Computed properties of ZnPbHg6Se8 (Pm)

This crystal was modelled from CdHg3Se4 (Pmn21) by replacing 50% of the Cd by Pb in an ordered pattern, then replacing Cd by Zn.

The geometry is from r2SCAN (VASP, 450 eV cutoff) under symmetry constraints. Single-point runs followed with the hybrid HSE06 (VASP). Values from PBEsol (VASP) follow a separate relaxation.

Computing times, on virtual CPUs of a shared Intel Xeon server
Method | k-points | One run
r2SCAN (VASP) | 3×4×4 | 6 min on 8 CPUs
PBEsol (VASP) | 3×4×4 | 3.8 min on 4 CPUs
HSE06 (VASP) | 2×2×2 | 3.7 min on 16 CPUs
One run is the wall time to compute the 16-atom cell from scratch, at fixed geometry with those k-points, plus any analysis of its bands, orbitals and charges, which differs between methods.

Spin-orbit coupling is left out of the properties listed below, though the crystal holds Hg and Pb. Optical values are for the mean permittivity over polarisations, from direct transitions, broadened by 0.1 eV or more, and lack excitons, local fields and phonons. They have a k-mesh of their own (4×6×6), which can leave them a few per cent off. For HSE06 they come from the transitions of r2SCAN, all moved by the difference between the direct gaps, which can jump by a few tenths of an eV where that gap changes its k-point or its bands. The onset of absorption is not the band gap. In tests on known crystals, it was typically 23% too low in PBEsol and 8% too low in r2SCAN, but 9% too high with the hybrid HSE06.

data_ZnPbHg6Se8
_symmetry_space_group_name_H-M 'Pm'
_symmetry_Int_Tables_number 6
_cell_length_a 7.141
_cell_length_b 8.798
_cell_length_c 7.565
_cell_angle_alpha 90
_cell_angle_beta 90.37
_cell_angle_gamma 90
loop_
_atom_site_label
_atom_site_fract_x
_atom_site_fract_y
_atom_site_fract_z
Se1 0.3654 0 0.2321
Se2 0.8766 0.5 0.8539
Se3 0.9077 0 0.8122
Se4 0.3418 0.5 0.1637
Se5 0.3744 0.2635 0.6616
Se6 0.881 0.2654 0.3138
Pb1 0.4978 0 0.8595
Zn1 0.9926 0.5 0.1651
Hg1 0.0061 0 0.15
Hg2 0.4996 0.5 0.8437
Hg3 0.5093 0.2702 0.3323
Hg4 0.9999 0.2681 0.6522

Property | Method and value
Band gap (eV) | r2SCAN gives 0.13, HSE06 gives 0.48, PBEsol gives 0.00
Formation energy (eV/atom) | r2SCAN gives −0.314, PBEsol gives −0.239
Volume per atom (Å³) | r2SCAN gives 29.70, PBEsol gives 29.08
Onset of strong absorption (10 per μm), in eV | r2SCAN gives 1.73, HSE06 gives 2.08

RevTPSS in the program VASP has no result, as it relaxes the crystal to another structure.

At 0 K, the machine-learned potential PET-OMat-S finds no imaginary vibration at the zone centre.